Relaxed structures: TiTaWMo

In TiTaWMo, every Ti atom was replaced by Nb, Ag or Hf. Each began in the structure of TiTaWMo, and the atoms and the lattice relaxed within its symmetry.

TiTaWMo (Pmmm), relaxed in r2SCAN (our DFT code):
{"group": "Pmmm", "cell": {"a": 3.188, "b": 4.505, "c": 4.538}, "sites": [["Mo", "1f", 0.5, 0.5, 0], ["Ta", "1g", 0, 0.5, 0.5], ["Ti", "1a", 0, 0, 0], ["W", "1d", 0.5, 0, 0.5]]}

TiTaWMo (Pmmm), relaxed in PBEsol (our DFT code):
{"group": "Pmmm", "cell": {"a": 3.171, "b": 4.48, "c": 4.493}, "sites": [["Mo", "1f", 0.5, 0.5, 0], ["Ta", "1g", 0, 0.5, 0.5], ["Ti", "1a", 0, 0, 0], ["W", "1d", 0.5, 0, 0.5]]}

TiTaWMo (Pmmm), relaxed in vdW-DF2 (VASP):
{"group": "Pmmm", "cell": {"a": 3.266, "b": 4.613, "c": 4.636}, "sites": [["Mo", "1f", 0.5, 0.5, 0], ["Ta", "1g", 0, 0.5, 0.5], ["Ti", "1a", 0, 0, 0], ["W", "1d", 0.5, 0, 0.5]]}

TiTaWMo (Pmmm), relaxed in rSCAN (VASP):
{"group": "Pmmm", "cell": {"a": 3.184, "b": 4.496, "c": 4.535}, "sites": [["Mo", "1f", 0.5, 0.5, 0], ["Ta", "1g", 0, 0.5, 0.5], ["Ti", "1a", 0, 0, 0], ["W", "1d", 0.5, 0, 0.5]]}

TiTaWMo (Pmmm), relaxed in HSE06 (our DFT code):
{"group": "Pmmm", "cell": {"a": 3.149, "b": 4.523, "c": 4.556}, "sites": [["Mo", "1f", 0.5, 0.5, 0], ["Ta", "1g", 0, 0.5, 0.5], ["Ti", "1a", 0, 0, 0], ["W", "1d", 0.5, 0, 0.5]]}

TiTaWMo (Pmmm), relaxed in HSEsol (our DFT code):
{"group": "Pmmm", "cell": {"a": 3.129, "b": 4.489, "c": 4.521}, "sites": [["Mo", "1f", 0.5, 0.5, 0], ["Ta", "1g", 0, 0.5, 0.5], ["Ti", "1a", 0, 0, 0], ["W", "1d", 0.5, 0, 0.5]]}

NbTaWMo (Pmmm), relaxed in PBEsol (our DFT code):
{"group": "Pmmm", "cell": {"a": 3.199, "b": 4.527, "c": 4.528}, "sites": [["Mo", "1f", 0.5, 0.5, 0], ["Nb", "1a", 0, 0, 0], ["Ta", "1g", 0, 0.5, 0.5], ["W", "1d", 0.5, 0, 0.5]]}

NbTaWMo (Pmmm), relaxed in rSCAN (VASP):
{"group": "Pmmm", "cell": {"a": 3.222, "b": 4.554, "c": 4.563}, "sites": [["Mo", "1d", 0.5, 0, 0.5], ["Nb", "1a", 0, 0, 0], ["Ta", "1g", 0, 0.5, 0.5], ["W", "1f", 0.5, 0.5, 0]]}

NbTaWMo (Pmmm), relaxed in HSE06 (our DFT code):
{"group": "Pmmm", "cell": {"a": 3.212, "b": 4.53, "c": 4.559}, "sites": [["Mo", "1d", 0.5, 0, 0.5], ["Nb", "1a", 0, 0, 0], ["Ta", "1g", 0, 0.5, 0.5], ["W", "1f", 0.5, 0.5, 0]]}

NbTaWMo (Pmmm), relaxed in HSEsol (our DFT code):
{"group": "Pmmm", "cell": {"a": 3.193, "b": 4.506, "c": 4.523}, "sites": [["Mo", "1d", 0.5, 0, 0.5], ["Nb", "1a", 0, 0, 0], ["Ta", "1g", 0, 0.5, 0.5], ["W", "1f", 0.5, 0.5, 0]]}

AgTaWMo (Pmmm), relaxed in PBEsol (our DFT code):
{"group": "Pmmm", "cell": {"a": 3.462, "b": 4.272, "c": 4.375}, "sites": [["Ag", "1a", 0, 0, 0], ["Mo", "1d", 0.5, 0, 0.5], ["Ta", "1f", 0.5, 0.5, 0], ["W", "1g", 0, 0.5, 0.5]]}

AgTaWMo (Pmmm), relaxed in rSCAN (VASP):
{"group": "Pmmm", "cell": {"a": 3.429, "b": 4.332, "c": 4.432}, "sites": [["Ag", "1a", 0, 0, 0], ["Mo", "1d", 0.5, 0, 0.5], ["Ta", "1f", 0.5, 0.5, 0], ["W", "1g", 0, 0.5, 0.5]]}

AgTaWMo (Pmmm), relaxed in HSE06 (our DFT code):
{"group": "Pmmm", "cell": {"a": 3.301, "b": 4.439, "c": 4.498}, "sites": [["Ag", "1a", 0, 0, 0], ["Mo", "1d", 0.5, 0, 0.5], ["Ta", "1f", 0.5, 0.5, 0], ["W", "1g", 0, 0.5, 0.5]]}

AgTaWMo (Pmmm), relaxed in HSEsol (our DFT code):
{"group": "Pmmm", "cell": {"a": 3.303, "b": 4.385, "c": 4.452}, "sites": [["Ag", "1a", 0, 0, 0], ["Mo", "1d", 0.5, 0, 0.5], ["Ta", "1f", 0.5, 0.5, 0], ["W", "1g", 0, 0.5, 0.5]]}

HfTaWMo (Pmmm), relaxed in PBEsol (our DFT code):
{"group": "Pmmm", "cell": {"a": 3.238, "b": 4.554, "c": 4.622}, "sites": [["Hf", "1a", 0, 0, 0], ["Mo", "1f", 0.5, 0.5, 0], ["Ta", "1g", 0, 0.5, 0.5], ["W", "1d", 0.5, 0, 0.5]]}

HfTaWMo (Pmmm), relaxed in vdW-DF2 (VASP):
{"group": "Pmmm", "cell": {"a": 3.341, "b": 4.687, "c": 4.777}, "sites": [["Hf", "1a", 0, 0, 0], ["Mo", "1f", 0.5, 0.5, 0], ["Ta", "1g", 0, 0.5, 0.5], ["W", "1d", 0.5, 0, 0.5]]}

HfTaWMo (Pmmm), relaxed in rSCAN (VASP):
{"group": "Pmmm", "cell": {"a": 3.255, "b": 4.562, "c": 4.663}, "sites": [["Hf", "1a", 0, 0, 0], ["Mo", "1f", 0.5, 0.5, 0], ["Ta", "1g", 0, 0.5, 0.5], ["W", "1d", 0.5, 0, 0.5]]}

HfTaWMo (Pmmm), relaxed in HSE06 (our DFT code):
{"group": "Pmmm", "cell": {"a": 3.222, "b": 4.596, "c": 4.697}, "sites": [["Hf", "1a", 0, 0, 0], ["Mo", "1f", 0.5, 0.5, 0], ["Ta", "1g", 0, 0.5, 0.5], ["W", "1d", 0.5, 0, 0.5]]}

HfTaWMo (Pmmm), relaxed in HSEsol (our DFT code):
{"group": "Pmmm", "cell": {"a": 3.204, "b": 4.553, "c": 4.663}, "sites": [["Hf", "1a", 0, 0, 0], ["Mo", "1f", 0.5, 0.5, 0], ["Ta", "1g", 0, 0.5, 0.5], ["W", "1d", 0.5, 0, 0.5]]}

HfTaWMo (Pmmm), held on the lattice of TiTaWMo, relaxed in r2SCAN (our DFT code):
{"group": "Pmmm", "cell": {"a": 3.188, "b": 4.504, "c": 4.538}, "sites": [["Hf", "1a", 0, 0, 0], ["Mo", "1f", 0.5, 0.5, 0], ["Ta", "1g", 0, 0.5, 0.5], ["W", "1d", 0.5, 0, 0.5]]}

HfTaWMo (Pmmm), held on the lattice of TiTaWMo, relaxed in PBEsol (our DFT code):
{"group": "Pmmm", "cell": {"a": 3.171, "b": 4.48, "c": 4.493}, "sites": [["Hf", "1a", 0, 0, 0], ["Mo", "1f", 0.5, 0.5, 0], ["Ta", "1g", 0, 0.5, 0.5], ["W", "1d", 0.5, 0, 0.5]]}

HfTaWMo (Pmmm), held on the lattice of TiTaWMo, relaxed in rSCAN (VASP):
{"group": "Pmmm", "cell": {"a": 3.184, "b": 4.496, "c": 4.535}, "sites": [["Hf", "1a", 0, 0, 0], ["Mo", "1f", 0.5, 0.5, 0], ["Ta", "1g", 0, 0.5, 0.5], ["W", "1d", 0.5, 0, 0.5]]}

HfTaWMo (Pmmm), held on the lattice of TiTaWMo, relaxed in HSE06 (our DFT code):
{"group": "Pmmm", "cell": {"a": 3.149, "b": 4.522, "c": 4.557}, "sites": [["Hf", "1a", 0, 0, 0], ["Mo", "1f", 0.5, 0.5, 0], ["Ta", "1g", 0, 0.5, 0.5], ["W", "1d", 0.5, 0, 0.5]]}

HfTaWMo (Pmmm), held on the lattice of TiTaWMo, relaxed in HSEsol (our DFT code):
{"group": "Pmmm", "cell": {"a": 3.129, "b": 4.489, "c": 4.521}, "sites": [["Hf", "1a", 0, 0, 0], ["Mo", "1f", 0.5, 0.5, 0], ["Ta", "1g", 0, 0.5, 0.5], ["W", "1d", 0.5, 0, 0.5]]}
